Relaxed structures: Ru2Co3Ni2

In Ru2Co3Ni2, every Ru atom was replaced by Fe or Pd. Each began in the structure of Ru2Co3Ni2, and the atoms and the lattice relaxed within its symmetry.

Ru2Co3Ni2 (R3m), spin-polarized, not the ground state, relaxed in PBEsol:
{"group": "R3m", "cell": {"a": 2.546, "c": 42.667}, "sites": [["Co", "3a", 0, 0, 0.1414], ["Co", "3a", 0, 0, 0.2853], ["Co", "3a", 0, 0, 0.7158], ["Ni", "3a", 0, 0, 0.4285], ["Ni", "3a", 0, 0, 0.5723], ["Ru", "3a", 0, 0, 0.0004], ["Ru", "3a", 0, 0, 0.8562]]}

Fe2Co3Ni2 (R3m), spin-polarized, relaxed in r2SCAN:
{"group": "R3m", "cell": {"a": 2.482, "c": 43.453}, "sites": [["Co", "3a", 0, 0, 0.2845], ["Co", "3a", 0, 0, 0.7152], ["Co", "3a", 0, 0, 0.8581], ["Fe", "3a", 0, 0, 0.1424], ["Fe", "3a", 0, 0, 0.9999], ["Ni", "3a", 0, 0, 0.4286], ["Ni", "3a", 0, 0, 0.5713]]}

Fe2Co3Ni2 (R3m), spin-polarized, relaxed in PBEsol:
{"group": "R3m", "cell": {"a": 2.462, "c": 42.503}, "sites": [["Co", "3a", 0, 0, 0.1422], ["Co", "3a", 0, 0, 0.2858], ["Co", "3a", 0, 0, 0.7145], ["Fe", "3a", 0, 0, 0.0001], ["Fe", "3a", 0, 0, 0.8573], ["Ni", "3a", 0, 0, 0.4285], ["Ni", "3a", 0, 0, 0.5716]]}

Pd2Co3Ni2 (R3m), spin-polarized, relaxed in r2SCAN:
{"group": "R3m", "cell": {"a": 2.584, "c": 43.872}, "sites": [["Co", "3a", 0, 0, 0.1403], ["Co", "3a", 0, 0, 0.2839], ["Co", "3a", 0, 0, 0.717], ["Ni", "3a", 0, 0, 0.4285], ["Ni", "3a", 0, 0, 0.5732], ["Pd", "3a", 0, 0, 0.0006], ["Pd", "3a", 0, 0, 0.8565]]}

Fe2Co3Ni2 (R3m), held on the lattice of Ru2Co3Ni2, spin-polarized, relaxed in r2SCAN:
{"group": "R3m", "cell": {"a": 2.565, "c": 43.456}, "sites": [["Co", "3a", 0, 0, 0.1418], ["Co", "3a", 0, 0, 0.285], ["Co", "3a", 0, 0, 0.7154], ["Fe", "3a", 0, 0, 0.0003], ["Fe", "3a", 0, 0, 0.8575], ["Ni", "3a", 0, 0, 0.4286], ["Ni", "3a", 0, 0, 0.5714]]}

Fe2Co3Ni2 (R3m), held on the lattice of Ru2Co3Ni2, spin-polarized, relaxed in PBEsol:
{"group": "R3m", "cell": {"a": 2.546, "c": 42.667}, "sites": [["Co", "3a", 0, 0, 0.2856], ["Co", "3a", 0, 0, 0.714], ["Co", "3a", 0, 0, 0.8578], ["Fe", "3a", 0, 0, 0.1427], ["Fe", "3a", 0, 0, 0.9998], ["Ni", "3a", 0, 0, 0.4285], ["Ni", "3a", 0, 0, 0.5715]]}
